Relaxed structures: SnSi3

The amount of Al in SnSi3 was varied, by putting it in place of one Sn atom (site 2 of 2) in cells of 48 and 24 atoms. In each cell the atoms and the lattice relaxed.

SnSi3 (P-4m2), relaxed in r2SCAN (our DFT code):
{"group": "P-4m2", "cell": {"a": 4.037, "c": 17.259}, "sites": [["Si", "1c", 0.5, 0.5, 0.5], ["Si", "2e", 0, 0, 0.349], ["Si", "2f", 0.5, 0.5, 0.1658], ["Si", "2g", 0, 0.5, 0.576], ["Si", "2g", 0, 0.5, 0.9084], ["Sn", "1a", 0, 0, 0], ["Sn", "2g", 0, 0.5, 0.2575]]}

SnSi3 (P-4m2), relaxed in PBEsol (our DFT code):
{"group": "P-4m2", "cell": {"a": 4.029, "c": 17.166}, "sites": [["Si", "1c", 0.5, 0.5, 0.5], ["Si", "2e", 0, 0, 0.3499], ["Si", "2f", 0.5, 0.5, 0.1662], ["Si", "2g", 0, 0.5, 0.5756], ["Si", "2g", 0, 0.5, 0.908], ["Sn", "1a", 0, 0, 0], ["Sn", "2g", 0, 0.5, 0.2582]]}

SnSi3 (P-4m2), relaxed in optB88-vdW (VASP):
{"group": "P-4m2", "cell": {"a": 4.066, "c": 17.404}, "sites": [["Si", "1c", 0.5, 0.5, 0.5], ["Si", "2e", 0, 0, 0.3498], ["Si", "2f", 0.5, 0.5, 0.1659], ["Si", "2g", 0, 0.5, 0.5756], ["Si", "2g", 0, 0.5, 0.908], ["Sn", "1a", 0, 0, 0], ["Sn", "2g", 0, 0.5, 0.2579]]}

SnSi3 (P-4m2), relaxed in BEEF-vdW (VASP):
{"group": "P-4m2", "cell": {"a": 4.063, "c": 17.408}, "sites": [["Si", "1c", 0.5, 0.5, 0.5], ["Si", "2e", 0, 0, 0.35], ["Si", "2f", 0.5, 0.5, 0.1659], ["Si", "2g", 0, 0.5, 0.5755], ["Si", "2g", 0, 0.5, 0.9078], ["Sn", "1a", 0, 0, 0], ["Sn", "2g", 0, 0.5, 0.258]]}

SnSi3 (P-4m2), relaxed in r2SCAN+rVV10+SOC (our DFT code):
{"group": "P-4m2", "cell": {"a": 4.027, "c": 17.211}, "sites": [["Si", "1c", 0.5, 0.5, 0.5], ["Si", "2e", 0, 0, 0.349], ["Si", "2f", 0.5, 0.5, 0.1658], ["Si", "2g", 0, 0.5, 0.576], ["Si", "2g", 0, 0.5, 0.9083], ["Sn", "1a", 0, 0, 0], ["Sn", "2g", 0, 0.5, 0.2575]]}

SnSi3 (P-4m2), relaxed in HSE06 (our DFT code):
{"group": "P-4m2", "cell": {"a": 4.033, "c": 17.235}, "sites": [["Si", "1c", 0.5, 0.5, 0.5], ["Si", "2e", 0, 0, 0.3488], ["Si", "2f", 0.5, 0.5, 0.1659], ["Si", "2g", 0, 0.5, 0.5761], ["Si", "2g", 0, 0.5, 0.9085], ["Sn", "1a", 0, 0, 0], ["Sn", "2g", 0, 0.5, 0.2574]]}

Al substituting for Sn (site 2 of 2) in SnSi3 (P-4m2), 8.33% Al, relaxed in r2SCAN (our DFT code):
{"group": "I-4m2", "cell": {"a": 8.03, "c": 34.636}, "sites": [["Al", "2a", 0, 0, 0], ["Si", "4e", 0, 0, 0.1743], ["Si", "4e", 0, 0, 0.3258], ["Si", "4f", 0, 0.5, 0.1745], ["Si", "4f", 0, 0.5, 0.6743], ["Si", "8h", 0.2499, 0.2501, 0.75], ["Si", "8i", 0, 0.2388, 0.9555], ["Si", "8i", 0, 0.2497, 0.288], ["Si", "8i", 0, 0.25, 0.7881], ["Si", "8i", 0, 0.2515, 0.4542], ["Si", "16j", 0.2478, 0.2497, 0.9179], ["Sn", "2b", 0, 0, 0.5], ["Sn", "4f", 0, 0.5, 0.5009], ["Sn", "8i", 0, 0.2503, 0.6284], ["Sn", "8i", 0, 0.2505, 0.1286]]}

Al substituting for Sn (site 2 of 2) in SnSi3 (P-4m2), 8.33% Al, relaxed in PBEsol (our DFT code):
{"group": "I-4m2", "cell": {"a": 8.01, "c": 34.509}, "sites": [["Al", "2a", 0, 0, 0], ["Si", "4e", 0, 0, 0.1744], ["Si", "4e", 0, 0, 0.3256], ["Si", "4f", 0, 0.5, 0.1747], ["Si", "4f", 0, 0.5, 0.6745], ["Si", "8h", 0.2499, 0.2501, 0.75], ["Si", "8i", 0, 0.2384, 0.9555], ["Si", "8i", 0, 0.2497, 0.2879], ["Si", "8i", 0, 0.25, 0.788], ["Si", "8i", 0, 0.2517, 0.4541], ["Si", "16j", 0.2478, 0.2499, 0.9179], ["Sn", "2b", 0, 0, 0.5], ["Sn", "4f", 0, 0.5, 0.501], ["Sn", "8i", 0, 0.2502, 0.6285], ["Sn", "8i", 0, 0.2506, 0.1286]]}

Al substituting for Sn (site 2 of 2) in SnSi3 (P-4m2), 8.33% Al, relaxed in BEEF-vdW (VASP):
{"group": "I-4m2", "cell": {"a": 8.08, "c": 34.932}, "sites": [["Al", "2a", 0, 0, 0], ["Si", "4e", 0, 0, 0.1748], ["Si", "4e", 0, 0, 0.3254], ["Si", "4f", 0, 0.5, 0.175], ["Si", "4f", 0, 0.5, 0.6748], ["Si", "8h", 0.2499, 0.2501, 0.75], ["Si", "8i", 0, 0.2375, 0.9555], ["Si", "8i", 0, 0.2497, 0.2878], ["Si", "8i", 0, 0.25, 0.7878], ["Si", "8i", 0, 0.2517, 0.4539], ["Si", "16j", 0.2476, 0.2496, 0.918], ["Sn", "2b", 0, 0, 0.5], ["Sn", "4f", 0, 0.5, 0.501], ["Sn", "8i", 0, 0.2505, 0.1288], ["Sn", "8i", 0, 0.2506, 0.6285]]}

Al substituting for Sn (site 2 of 2) in SnSi3 (P-4m2), 8.33% Al, relaxed in r2SCAN+rVV10+SOC (our DFT code):
{"group": "I-4m2", "cell": {"a": 8.009, "c": 34.553}, "sites": [["Al", "2a", 0, 0, 0], ["Si", "4e", 0, 0, 0.1743], ["Si", "4e", 0, 0, 0.3258], ["Si", "4f", 0, 0.5, 0.1745], ["Si", "4f", 0, 0.5, 0.6743], ["Si", "8h", 0.2499, 0.2501, 0.75], ["Si", "8i", 0, 0.2388, 0.9555], ["Si", "8i", 0, 0.2497, 0.2881], ["Si", "8i", 0, 0.25, 0.7881], ["Si", "8i", 0, 0.2515, 0.4542], ["Si", "16j", 0.2479, 0.2498, 0.9179], ["Sn", "2b", 0, 0, 0.5], ["Sn", "4f", 0, 0.5, 0.5009], ["Sn", "8i", 0, 0.2502, 0.6284], ["Sn", "8i", 0, 0.2506, 0.1285]]}

Al substituting for Sn (site 2 of 2) in SnSi3 (P-4m2), 8.33% Al, relaxed in HSE06 (our DFT code):
{"group": "I-4m2", "cell": {"a": 8.014, "c": 34.657}, "sites": [["Al", "2a", 0, 0, 0], ["Si", "4e", 0, 0, 0.1742], ["Si", "4e", 0, 0, 0.3258], ["Si", "4f", 0, 0.5, 0.1745], ["Si", "4f", 0, 0.5, 0.6742], ["Si", "8h", 0.2499, 0.2501, 0.75], ["Si", "8i", 0, 0.2389, 0.9553], ["Si", "8i", 0, 0.2497, 0.288], ["Si", "8i", 0, 0.2501, 0.7881], ["Si", "8i", 0, 0.2514, 0.4543], ["Si", "16j", 0.2481, 0.2497, 0.9178], ["Sn", "2b", 0, 0, 0.5], ["Sn", "4f", 0, 0.5, 0.5008], ["Sn", "8i", 0, 0.2502, 0.6284], ["Sn", "8i", 0, 0.2507, 0.1286]]}

Al substituting for Sn (site 2 of 2) in SnSi3 (P-4m2), 16.7% Al, relaxed in r2SCAN (our DFT code):
{"group": "I-42m", "cell": {"a": 5.65, "c": 34.723}, "sites": [["Al", "2a", 0, 0, 0], ["Si", "4d", 0, 0.5, 0.25], ["Si", "4e", 0, 0, 0.174], ["Si", "4e", 0, 0, 0.3256], ["Si", "8h", 0, 0.5, 0.0814], ["Si", "8i", 0.2401, 0.2401, 0.9555], ["Si", "8i", 0.2496, 0.2496, 0.7882], ["Sn", "2b", 0, 0, 0.5], ["Sn", "8i", 0.249, 0.249, 0.6282]]}

Al substituting for Sn (site 2 of 2) in SnSi3 (P-4m2), 16.7% Al, relaxed in PBEsol (our DFT code):
{"group": "I-42m", "cell": {"a": 5.634, "c": 34.626}, "sites": [["Al", "2a", 0, 0, 0], ["Si", "4d", 0, 0.5, 0.25], ["Si", "4e", 0, 0, 0.1741], ["Si", "4e", 0, 0, 0.3255], ["Si", "8h", 0, 0.5, 0.0814], ["Si", "8i", 0.2399, 0.2399, 0.9555], ["Si", "8i", 0.2495, 0.2495, 0.7881], ["Sn", "2b", 0, 0, 0.5], ["Sn", "8i", 0.249, 0.249, 0.6283]]}

Al substituting for Sn (site 2 of 2) in SnSi3 (P-4m2), 16.7% Al, relaxed in optB88-vdW (VASP):
{"group": "I-42m", "cell": {"a": 5.687, "c": 35.004}, "sites": [["Al", "2a", 0, 0, 0], ["Si", "4d", 0, 0.5, 0.25], ["Si", "4e", 0, 0, 0.1742], ["Si", "4e", 0, 0, 0.3252], ["Si", "8h", 0, 0.5, 0.0811], ["Si", "8i", 0.2386, 0.2386, 0.9556], ["Si", "8i", 0.2493, 0.2493, 0.788], ["Sn", "2b", 0, 0, 0.5], ["Sn", "8i", 0.2486, 0.2486, 0.6283]]}

Al substituting for Sn (site 2 of 2) in SnSi3 (P-4m2), 16.7% Al, relaxed in BEEF-vdW (VASP):
{"group": "I-42m", "cell": {"a": 5.684, "c": 35.009}, "sites": [["Al", "2a", 0, 0, 0], ["Si", "4d", 0, 0.5, 0.25], ["Si", "4e", 0, 0, 0.1744], ["Si", "4e", 0, 0, 0.3251], ["Si", "8h", 0, 0.5, 0.0811], ["Si", "8i", 0.2389, 0.2389, 0.9555], ["Si", "8i", 0.2494, 0.2494, 0.7879], ["Sn", "2b", 0, 0, 0.5], ["Sn", "8i", 0.2487, 0.2487, 0.6284]]}

Al substituting for Sn (site 2 of 2) in SnSi3 (P-4m2), 16.7% Al, relaxed in r2SCAN+rVV10+SOC (our DFT code):
{"group": "I-42m", "cell": {"a": 5.635, "c": 34.655}, "sites": [["Al", "2a", 0, 0, 0], ["Si", "4d", 0, 0.5, 0.25], ["Si", "4e", 0, 0, 0.174], ["Si", "4e", 0, 0, 0.3256], ["Si", "8h", 0, 0.5, 0.0814], ["Si", "8i", 0.2401, 0.2401, 0.9555], ["Si", "8i", 0.2495, 0.2495, 0.7882], ["Sn", "2b", 0, 0, 0.5], ["Sn", "8i", 0.249, 0.249, 0.6282]]}

Al substituting for Sn (site 2 of 2) in SnSi3 (P-4m2), 16.7% Al, relaxed in HSE06 (our DFT code):
{"group": "I-42m", "cell": {"a": 5.644, "c": 34.687}, "sites": [["Al", "2a", 0, 0, 0], ["Si", "4d", 0, 0.5, 0.25], ["Si", "4e", 0, 0, 0.174], ["Si", "4e", 0, 0, 0.3256], ["Si", "8h", 0, 0.5, 0.0814], ["Si", "8i", 0.2402, 0.2402, 0.9554], ["Si", "8i", 0.2496, 0.2496, 0.7881], ["Sn", "2b", 0, 0, 0.5], ["Sn", "8i", 0.249, 0.249, 0.6283]]}
